Relaxed structures: PtCu4

Films of PtCu4 with (10-11) faces were cut to different thicknesses. Each has the bulk's composition, and bare surfaces. Indices refer to the conventional cell of the ordered crystal (R-3m). On the cubic axes of the simpler crystal in which Cu and Pt aren't told apart, (10-11) is of the type {733}. The in-plane lattice was held at the bulk's, and all atoms relaxed.

The (10-11) surface of PtCu4 (R-3m), 4.5 Å film, relaxed in LDA:
10
Lattice="10.3536 0 0 -0.3249 2.5734 0 0 0 17.0509" pbc="T T F"
Cu 3.011 0.38 6.744
Cu 9.231 1.166 7.204
Pt 4.881 1.924 7.36
Cu 0.946 0.119 7.843
Cu 7.067 0.892 8.21
Cu 2.637 1.64 8.841
Cu 8.758 2.413 9.208
Pt 4.822 0.609 9.691
Cu 0.473 1.367 9.847
Cu 6.693 2.152 10.307

The (10-11) surface of PtCu4 (R-3m), 6.7 Å film, relaxed in LDA:
15
Lattice="10.3536 0 0 -0.3249 2.5734 0 0 0 19.2913" pbc="T T F"
Cu 2.987 0.377 6.755
Cu 9.221 1.164 7.224
Pt 4.897 1.926 7.318
Cu 0.913 0.115 7.933
Cu 7.071 0.893 8.25
Cu 2.63 1.639 8.814
Cu 8.8 2.418 9.226
Pt 4.852 0.613 9.646
Cu 0.579 1.38 10.065
Cu 6.749 2.159 10.477
Cu 2.632 0.332 11.041
Cu 8.79 1.11 11.359
Pt 4.482 1.873 11.974
Cu 0.483 0.061 12.067
Cu 6.717 0.848 12.536

The (10-11) surface of PtCu4 (R-3m), 9.0 Å film, relaxed in LDA:
20
Lattice="10.3536 0 0 -0.3249 2.5734 0 0 0 21.5318" pbc="T T F"
Cu 2.997 0.378 6.777
Cu 9.232 1.166 7.255
Pt 4.925 1.929 7.285
Cu 0.914 0.115 7.975
Cu 7.084 0.894 8.268
Cu 2.628 1.639 8.819
Cu 8.799 2.418 9.271
Pt 4.875 0.615 9.611
Cu 0.559 1.378 10.131
Cu 6.751 2.16 10.537
Cu 2.628 0.332 10.995
Cu 8.82 1.114 11.4
Pt 4.504 1.876 11.921
Cu 0.58 0.073 12.261
Cu 6.751 0.852 12.713
Cu 2.295 1.597 13.264
Cu 8.465 2.376 13.557
Pt 4.454 0.562 14.247
Cu 0.147 1.326 14.277
Cu 6.381 2.113 14.754
